Relaxed structures: Rh8ScSn15

A second Sc atom was put on Sn sites at different distances from the first, in Sc-doped RhSn2. All runs used one cell of 24 atoms, in which the atoms and the lattice relaxed.

Rh8ScSn15 (Imm2), relaxed in r2SCAN:
{"group": "Imm2", "cell": {"a": 9.161, "b": 11.373, "c": 9.045}, "sites": [["Rh", "8e", 0.2415, 0.1268, 0.7539], ["Rh", "8e", 0.2491, 0.1249, 0.2435], ["Sc", "2b", 0, 0.5, 0.1863], ["Sn", "2a", 0, 0, 0.1608], ["Sn", "2a", 0, 0, 0.8402], ["Sn", "2b", 0, 0.5, 0.8406], ["Sn", "4c", 0.1631, 0.5, 0.4962], ["Sn", "4c", 0.1652, 0, 0.5009], ["Sn", "4d", 0, 0.2516, 0.3327], ["Sn", "4d", 0, 0.2532, 0.6579], ["Sn", "8e", 0.1611, 0.2586, 0.0018]]}

Rh8ScSn15 (Imm2), relaxed in PBEsol:
{"group": "Imm2", "cell": {"a": 9.118, "b": 11.268, "c": 9.008}, "sites": [["Rh", "8e", 0.2422, 0.1266, 0.7535], ["Rh", "8e", 0.2491, 0.125, 0.2441], ["Sc", "2b", 0, 0.5, 0.1852], ["Sn", "2a", 0, 0, 0.1605], ["Sn", "2a", 0, 0, 0.8403], ["Sn", "2b", 0, 0.5, 0.842], ["Sn", "4c", 0.1626, 0.5, 0.4965], ["Sn", "4c", 0.1645, 0, 0.5006], ["Sn", "4d", 0, 0.2519, 0.3332], ["Sn", "4d", 0, 0.2531, 0.6578], ["Sn", "8e", 0.1608, 0.2576, 0.0015]]}

Rh4ScSn7 (Immm), close pair, relaxed in r2SCAN:
{"group": "Immm", "cell": {"a": 9.041, "b": 9.17, "c": 11.352}, "sites": [["Rh", "16o", 0.2405, 0.2572, 0.127], ["Sc", "4e", 0.195, 0.5, 0.5], ["Sn", "4f", 0.1588, 0.5, 0], ["Sn", "4g", 0, 0.1651, 0], ["Sn", "4h", 0, 0.1694, 0.5], ["Sn", "8l", 0, 0.3409, 0.2677], ["Sn", "8m", 0.1611, 0, 0.2479]]}

Rh4ScSn7 (Immm), close pair, relaxed in PBEsol:
{"group": "Immm", "cell": {"a": 8.999, "b": 9.124, "c": 11.245}, "sites": [["Rh", "16o", 0.2415, 0.2566, 0.1268], ["Sc", "4e", 0.1918, 0.5, 0.5], ["Sn", "4f", 0.1589, 0.5, 0], ["Sn", "4g", 0, 0.1643, 0], ["Sn", "4h", 0, 0.1683, 0.5], ["Sn", "8l", 0, 0.3409, 0.2657], ["Sn", "8m", 0.1611, 0, 0.2476]]}

Rh4ScSn7 (Imma), middle pair, relaxed in r2SCAN:
{"group": "Imma", "cell": {"a": 9.234, "b": 11.343, "c": 8.977}, "sites": [["Rh", "8g", 0.25, 0.1205, 0.25], ["Rh", "8g", 0.25, 0.1258, 0.75], ["Sc", "4e", 0, 0.25, 0.1863], ["Sn", "4e", 0, 0.25, 0.842], ["Sn", "8f", 0.1593, 0, 0], ["Sn", "8h", 0, 0.0009, 0.6629], ["Sn", "8i", 0.1659, 0.25, 0.4957]]}

Rh4ScSn7 (Imma), middle pair, relaxed in PBEsol:
{"group": "Imma", "cell": {"a": 9.18, "b": 11.241, "c": 8.943}, "sites": [["Rh", "8g", 0.25, 0.121, 0.75], ["Rh", "8g", 0.25, 0.1257, 0.25], ["Sc", "4e", 0, 0.25, 0.6857], ["Sn", "4e", 0, 0.25, 0.3434], ["Sn", "8f", 0.1593, 0, 0.5], ["Sn", "8h", 0, 0.0008, 0.1627], ["Sn", "8i", 0.1651, 0.25, 0.9961]]}

Rh4ScSn7 (Amm2), far pair, relaxed in r2SCAN:
{"group": "Amm2", "cell": {"a": 5.695, "b": 9.228, "c": 8.954}, "sites": [["Rh", "8f", 0.2524, 0.2423, 0.7531], ["Sc", "2a", 0, 0, 0.3105], ["Sn", "2a", 0, 0, 0.6564], ["Sn", "2b", 0.5, 0, 0.1732], ["Sn", "2b", 0.5, 0, 0.8466], ["Sn", "4d", 0, 0.1665, 0.0033], ["Sn", "4e", 0.5, 0.1593, 0.4972]]}

Rh4ScSn7 (Amm2), far pair, relaxed in PBEsol:
{"group": "Amm2", "cell": {"a": 5.639, "b": 9.176, "c": 8.922}, "sites": [["Rh", "8f", 0.2521, 0.2429, 0.7529], ["Sc", "2a", 0, 0, 0.312], ["Sn", "2a", 0, 0, 0.6552], ["Sn", "2b", 0.5, 0, 0.1726], ["Sn", "2b", 0.5, 0, 0.8465], ["Sn", "4d", 0, 0.1653, 0.0032], ["Sn", "4e", 0.5, 0.1593, 0.4977]]}
